Mn2TeO6 (P42/mnm)

The starting structure is Materials Project mp-1210598.

VASP relaxed the atoms and the lattice in PBE+U, with PBE PAW potentials (O, Mn_pv, Te), a 520 eV cutoff, Gaussian smearing of 0.05 eV, U = 3.9 eV on Mn d and 5×5×3 k-points along the computed cell's own vectors. r2SCAN was run once at that geometry, with no U, from the same starting spins. The spins are collinear and spin–orbit coupling is left out, so no moment has an orbital part. An atom's moment is the part within a sphere round it, so the atoms' moments needn't add up to the cell's. In a test, such moments on V to Ni lay typically 0.2 to 0.4 μB from measured ordered moments. In a test, a search of spin orders like the one below ended with antiparallel spins for three in four known antiferromagnets, and with parallel ones for seven in eight ferromagnets.

Computing times, on virtual CPUs of a shared Intel Xeon server
Method | k-points | Work | Runs | Total CPU time
PBE+U (VASP) | 5×5×3 | 1 cell of 18 atoms, relaxed | 4 | 25 min
r2SCAN (VASP) | 5×5×3 | 1 cell of 18 atoms, fixed geometry | 1 | 24 min
A total includes any relaxation, mostly from another method's geometry, and further runs for band edges, spin states, other properties or references, whose cells and meshes can differ.

The PBE+U formation energy is against the pure elements, each relaxed by the same method but with no U on Mn. It includes the fitted corrections of Wang et al. (2021) that the Materials Project uses: −0.687 eV for each O and −1.668 eV for each Mn. In a test on known compounds, such values lay typically 0.05 eV per atom from measured enthalpies, and over 0.18 in one case of ten. It doesn't show whether the crystal is stable against other compounds.

Property | Method and value
Net spin moment of the 18-atom cell | PBE+U gives 16.00 μB, r2SCAN gives 16.00 μB
Formation energy | PBE+U gives −1.783 eV/atom
Volume | PBE+U gives 11.45 Å³ per atom

In PBE+U the state given has parallel spins, and a gap at the computed k-points. Its spins started with sizes of 5 μB on Mn. The crystal was first relaxed from a start with parallel spins, and two other patterns of signs were then tried at that geometry. The first state is the one given. The nearest other had antiparallel spins that cancel, and lay 53 meV per atom of Mn above it. An order that wasn't tried may lie lower. The relaxation kept the symmetry of the atoms and their starting spins. Any distortions of under 0.02 Å were then averaged out.

The crystal is tetragonal (P42/mnm). Its 18-atom cell in JSON:
{"lattice_angstrom": [[4.7822, 0.0, 0.0], [0.0, 4.7822, 0.0], [0.0, 0.0, 9.0113]], "species": ["O", "O", "O", "O", "O", "O", "O", "O", "O", "O", "O", "O", "Mn", "Mn", "Mn", "Mn", "Te", "Te"], "fractional": [[0.3005, 0.3005, 0.0], [0.6995, 0.6995, 0.0], [0.1995, 0.8005, 0.5], [0.8005, 0.1995, 0.5], [0.3152, 0.3152, 0.3353], [0.6848, 0.6848, 0.6647], [0.6848, 0.6848, 0.3353], [0.1848, 0.8152, 0.8353], [0.1848, 0.8152, 0.1647], [0.3152, 0.3152, 0.6647], [0.8152, 0.1848, 0.1647], [0.8152, 0.1848, 0.8353], [0.0, 0.0, 0.6659], [0.5, 0.5, 0.8341], [0.0, 0.0, 0.3341], [0.5, 0.5, 0.1659], [0.0, 0.0, 0.0], [0.5, 0.5, 0.5]]}

Spin moments in μB, in the same order of atoms:
PBE+U: −0.02 −0.02 −0.02 −0.02 −0.03 −0.03 −0.03 −0.03 −0.03 −0.03 −0.03 −0.03 3.94 3.94 3.94 3.94 0.06 0.06
r2SCAN: 0.02 0.02 0.02 0.02 0.00 0.00 0.00 0.00 0.00 0.00 0.00 0.00 3.81 3.81 3.81 3.81 0.08 0.08